Relaxed structures: Cs2SrZn2Se4

Films of Cs2SrZn2Se4 with (010) faces were cut to different thicknesses. Each has the bulk's composition, and bare surfaces. Indices refer to the conventional cell of the ordered crystal (C2/m). The in-plane lattice was held at the bulk's, and all atoms relaxed.

Cs2SrZn2Se4 (C2/m), relaxed in PBEsol (VASP):
{"group": "C2/m", "cell": {"a": 16.297, "b": 4.226, "c": 8.389, "beta": 109.78}, "sites": [["Cs", "4i", 0.1297, 0, 0.5466], ["Se", "4i", 0.0275, 0.5, 0.7629], ["Se", "4i", 0.206, 0, 0.1525], ["Sr", "2a", 0, 0, 0], ["Zn", "4i", 0.1713, 0.5, 0.9694]]}

The (010) surface of Cs2SrZn2Se4 (C2/m), 4.2 Å film, relaxed in HSE06 (VASP):
18
Lattice="15.8708 0.0056 0 -1.5647 8.3961 0 0 0 15.1086" pbc="T T F"
Se 0.303 2.756 5.97
Se 14.003 5.646 5.97
Zn 2.442 2.323 6.693
Zn 11.864 6.078 6.693
Cs 9.752 1.034 6.775
Cs 4.554 7.368 6.775
Sr 0 0 6.88
Se 4.208 3.937 7.176
Se 10.099 4.464 7.176
Se 2.945 0.264 7.932
Se 11.361 8.138 7.932
Sr 7.153 4.201 8.228
Cs 13.272 3.173 8.334
Cs 1.034 5.229 8.334
Zn 4.711 1.878 8.416
Zn 9.595 6.524 8.416
Se 6.85 1.445 9.138
Se 7.456 6.957 9.138

The (010) surface of Cs2SrZn2Se4 (C2/m), 4.2 Å film, relaxed in PBEsol (VASP):
18
Lattice="15.6027 -0.0042 0 -1.5434 8.2461 0 0 0 15.1086" pbc="T T F"
Se 0.274 2.757 5.992
Se 13.786 5.485 5.992
Cs 9.605 0.985 6.709
Zn 2.39 2.273 6.719
Zn 11.67 5.969 6.719
Cs 4.455 7.257 6.709
Sr 0 0 6.888
Se 4.139 3.89 7.158
Se 9.92 4.352 7.158
Se 2.89 0.231 7.951
Se 11.169 8.011 7.951
Sr 7.03 4.121 8.221
Zn 4.64 1.848 8.389
Cs 13.028 3.132 8.399
Cs 1.032 5.11 8.399
Zn 9.419 6.393 8.389
Se 6.756 1.364 9.117
Se 7.303 6.878 9.117

The (010) surface of Cs2SrZn2Se4 (C2/m), 4.2 Å film, relaxed in r2SCAN (VASP):
18
Lattice="15.8046 -0.0331 0 -1.5786 8.3783 0 0 0 15.1086" pbc="T T F"
Se 0.316 2.781 5.962
Se 13.91 5.564 5.962
Cs 9.717 0.997 6.706
Zn 2.427 2.322 6.712
Zn 11.799 6.024 6.712
Cs 4.509 7.348 6.706
Sr 0 0 6.83
Se 4.193 3.919 7.185
Se 10.033 4.426 7.185
Se 2.92 0.253 7.923
Se 11.306 8.092 7.923
Sr 7.113 4.173 8.278
Zn 4.686 1.851 8.397
Cs 13.201 3.142 8.403
Cs 1.025 5.203 8.403
Zn 9.54 6.494 8.397
Se 6.797 1.392 9.146
Se 7.429 6.953 9.146

The (010) surface of Cs2SrZn2Se4 (C2/m), 6.3 Å film, relaxed in HSE06 (VASP):
27
Lattice="15.8708 0.0056 0 -1.5647 8.3961 0 0 0 17.2172" pbc="T T F"
Cs 10.343 0.9 6.371
Se 0.135 2.204 6.416
Se 4.256 3.618 6.436
Se 10.05 4.784 6.436
Se 14.171 6.198 6.416
Cs 3.963 7.502 6.371
Sr 7.153 4.201 6.69
Zn 2.352 2.139 6.801
Zn 11.954 6.262 6.801
Sr 0 0 8.609
Se 3.304 0.521 8.609
Se 7.295 1.908 8.609
Zn 4.859 2.52 8.609
Cs 13.437 3.356 8.609
Cs 0.869 5.046 8.609
Zn 9.448 5.882 8.609
Se 7.011 6.494 8.609
Se 11.002 7.881 8.609
Zn 2.352 2.139 10.416
Zn 11.954 6.262 10.416
Sr 7.153 4.201 10.527
Cs 10.343 0.9 10.847
Se 0.135 2.204 10.801
Se 4.256 3.618 10.781
Se 10.05 4.784 10.781
Se 14.171 6.198 10.801
Cs 3.963 7.502 10.847

The (010) surface of Cs2SrZn2Se4 (C2/m), 6.3 Å film, relaxed in PBEsol (VASP):
27
Lattice="15.6027 -0.0042 0 -1.5434 8.2461 0 0 0 17.2172" pbc="T T F"
Cs 10.14 0.835 6.417
Se 0.082 2.184 6.421
Se 13.977 6.058 6.421
Cs 3.919 7.407 6.417
Se 4.15 3.584 6.458
Se 9.909 4.658 6.458
Sr 7.03 4.121 6.709
Zn 2.281 2.093 6.842
Zn 11.778 6.149 6.842
Sr 0 0 8.609
Se 3.231 0.495 8.609
Se 7.164 1.832 8.609
Zn 4.754 2.507 8.609
Cs 13.177 3.291 8.609
Cs 0.882 4.951 8.609
Zn 9.305 5.735 8.609
Se 6.895 6.41 8.609
Se 10.829 7.747 8.609
Zn 2.281 2.093 10.375
Zn 11.778 6.149 10.375
Sr 7.03 4.121 10.508
Cs 10.14 0.835 10.8
Se 0.082 2.184 10.797
Se 4.15 3.584 10.759
Se 9.909 4.658 10.759
Se 13.977 6.058 10.797
Cs 3.919 7.407 10.8

The (010) surface of Cs2SrZn2Se4 (C2/m), 6.3 Å film, relaxed in r2SCAN (VASP):
27
Lattice="15.8046 -0.0331 0 -1.5786 8.3783 0 0 0 17.2172" pbc="T T F"
Cs 10.307 0.85 6.362
Se 0.114 2.203 6.402
Se 14.112 6.142 6.402
Cs 3.919 7.495 6.362
Se 4.208 3.597 6.451
Se 10.018 4.748 6.451
Sr 7.113 4.173 6.69
Zn 2.314 2.122 6.82
Zn 11.912 6.223 6.82
Sr 0 0 8.609
Se 3.262 0.514 8.609
Se 7.247 1.87 8.609
Zn 4.824 2.502 8.609
Cs 13.333 3.309 8.609
Cs 0.893 5.036 8.609
Zn 9.402 5.843 8.609
Se 6.979 6.475 8.609
Se 10.964 7.831 8.609
Zn 2.314 2.122 10.397
Zn 11.912 6.223 10.397
Sr 7.113 4.173 10.527
Se 0.114 2.203 10.815
Se 4.208 3.597 10.766
Se 10.018 4.748 10.766
Se 14.112 6.142 10.815
Cs 10.307 0.85 10.855
Cs 3.919 7.495 10.855

The (010) surface of Cs2SrZn2Se4 (C2/m), 8.4 Å film, relaxed in HSE06 (VASP):
36
Lattice="15.8708 0.0056 0 -1.5647 8.3961 0 0 0 19.3257" pbc="T T F"
Se 0.216 2.217 6.233
Se 14.09 6.185 6.233
Se 4.185 3.757 6.555
Se 10.121 4.644 6.555
Cs 10.075 0.825 6.682
Cs 4.231 7.577 6.682
Zn 2.418 2.111 6.804
Sr 7.153 4.201 6.816
Zn 11.888 6.291 6.804
Sr 0 0 8.23
Cs 13.318 3.334 8.182
Cs 0.988 5.068 8.182
Se 3.211 0.494 8.595
Se 11.095 7.907 8.595
Se 7.159 1.939 8.663
Zn 4.798 2.544 8.654
Zn 9.508 5.858 8.654
Se 7.147 6.462 8.663
Zn 2.355 1.657 10.672
Se -0.006 2.261 10.663
Se 3.942 3.706 10.731
Se 10.364 4.695 10.731
Se 14.312 6.14 10.663
Zn 11.951 6.744 10.672
Cs 9.706 0.873 11.144
Sr 7.153 4.201 11.096
Cs 4.6 7.529 11.144
Sr 0 0 12.51
Zn 4.735 2.09 12.521
Zn 9.571 6.312 12.521
Cs 12.949 3.382 12.644
Cs 1.357 5.02 12.644
Se 2.968 0.444 12.771
Se 11.339 7.958 12.771
Se 6.937 1.984 13.093
Se 7.369 6.418 13.093

The (010) surface of Cs2SrZn2Se4 (C2/m), 8.4 Å film, relaxed in PBEsol (VASP):
36
Lattice="15.6027 -0.0042 0 -1.5434 8.2461 0 0 0 19.3257" pbc="T T F"
Se 0.144 2.203 6.322
Se 13.915 6.039 6.322
Se 4.082 3.689 6.563
Se 9.977 4.553 6.563
Cs 9.948 0.796 6.666
Cs 4.112 7.446 6.666
Sr 7.03 4.121 6.793
Zn 2.335 2.054 6.88
Zn 11.724 6.188 6.88
Sr 0 0 8.31
Cs 13.057 3.292 8.315
Cs 1.002 4.95 8.315
Se 3.157 0.455 8.638
Se 7.059 1.873 8.629
Zn 4.718 2.496 8.638
Zn 9.342 5.746 8.638
Se 7 6.369 8.629
Se 10.902 7.787 8.638
Zn 2.312 1.625 10.688
Se -0.029 2.248 10.697
Se 3.873 3.666 10.688
Se 10.187 4.576 10.688
Se 14.089 5.994 10.697
Zn 11.747 6.617 10.688
Cs 9.575 0.825 11.011
Sr 7.03 4.121 11.016
Cs 4.484 7.417 11.011
Zn 4.694 2.067 12.446
Zn 9.365 6.175 12.446
Sr 0 0 12.532
Cs 12.685 3.321 12.66
Cs 1.375 4.921 12.66
Se 2.948 0.432 12.763
Se 11.112 7.81 12.763
Se 6.886 1.918 13.004
Se 7.174 6.324 13.004

The (010) surface of Cs2SrZn2Se4 (C2/m), 8.4 Å film, relaxed in r2SCAN (VASP):
36
Lattice="15.8046 -0.0331 0 -1.5786 8.3783 0 0 0 19.3257" pbc="T T F"
Se 0.18 2.218 6.278
Se 14.046 6.127 6.278
Se 4.142 3.705 6.536
Se 10.084 4.64 6.536
Cs 10.09 0.797 6.615
Cs 4.136 7.548 6.615
Zn 2.372 2.09 6.838
Sr 7.113 4.173 6.769
Zn 11.854 6.255 6.838
Sr 0 0 8.285
Cs 13.219 3.306 8.282
Cs 1.007 5.04 8.282
Se 3.182 0.483 8.629
Se 7.128 1.904 8.617
Zn 4.775 2.51 8.63
Zn 9.451 5.835 8.63
Se 7.098 6.441 8.617
Se 11.044 7.862 8.629
Zn 2.338 1.663 10.696
Se -0.015 2.268 10.709
Se 3.931 3.69 10.696
Se 10.295 4.655 10.696
Se 14.241 6.077 10.709
Zn 11.888 6.682 10.696
Cs 9.699 0.834 11.044
Sr 7.113 4.173 11.041
Cs 4.527 7.511 11.044
Zn 4.741 2.083 12.488
Zn 9.485 6.262 12.488
Sr 0 0 12.557
Cs 12.828 3.343 12.711
Cs 1.398 5.002 12.711
Se 2.971 0.467 12.79
Se 11.255 7.878 12.79
Se 6.933 1.955 13.048
Se 7.293 6.391 13.048
